Sr2Pd6Sn (C2/m)

The starting structure is a calculated one from the Alexandria database (agm005752613).

Method
Structure relaxed by r2SCAN in a DFT program. Relaxed separately: the hybrid HSE06, PBEsol and the machine-learned potential PET-OMat-S.

Computing times, on virtual CPUs of a shared AMD EPYC server
Method | k-points | One run
r2SCAN | 6×6×5 | 95 s on 1 CPU
PBEsol | 6×6×5 | 56 s on 1 CPU
r2SCAN+rVV10 | 6×6×5 | 65 s on 1 CPU
HSE06 | 6×6×5 | 2.2 min on 6 CPUs
PET-OMat-S | n/a | under 1 s on 1 CPU
One run is the wall time to compute the 9-atom cell from scratch, at fixed geometry with those k-points, plus any analysis of its bands, orbitals and charges, which differs between methods.

HSE06 tends to make a metal's bands too wide and its moments too large, so a GGA is often nearer to measurement. The density of states is a broadened average over interpolated bands, and can be 20% or more from the value at the Fermi level itself.

Structure
Monoclinic, C2/m (No. 12), with a = 10.131 Å, b = 5.832 Å, c = 6.346 Å, β = 104.7°
Sr 4i (0.3608, 0, 0.172)
Pd 4i (0.1168, 0, 0.675), 8j (0.1406, 0.262, 0.322)
Sn 2a (0, 0, 0)

Stability
At 0 K, PBEsol finds no imaginary vibration at the zone centre.

Properties
Property | Method and value
Formation energy (eV/atom) | r2SCAN gives −0.606, HSE06 gives −0.719, PBEsol gives −0.556, PET-OMat-S gives −0.579
Volume per atom (Å³) | r2SCAN gives 20.15, HSE06 gives 20.31, PBEsol gives 19.58, PET-OMat-S gives 20.72
Bulk modulus (GPa) | r2SCAN gives 97, PBEsol gives 103, PET-OMat-S gives 85
Density of states within 0.4 eV of E_F (states/eV per atom) | r2SCAN gives 0.33, HSE06 gives 0.25, PBEsol gives 0.36
Shear modulus (GPa) | r2SCAN gives 32, PBEsol gives 35, PET-OMat-S gives 29
Debye temperature from elasticity (K) | r2SCAN gives 238, PBEsol gives 246, PET-OMat-S gives 228

It has no band gap in r2SCAN. It has none in HSE06 either.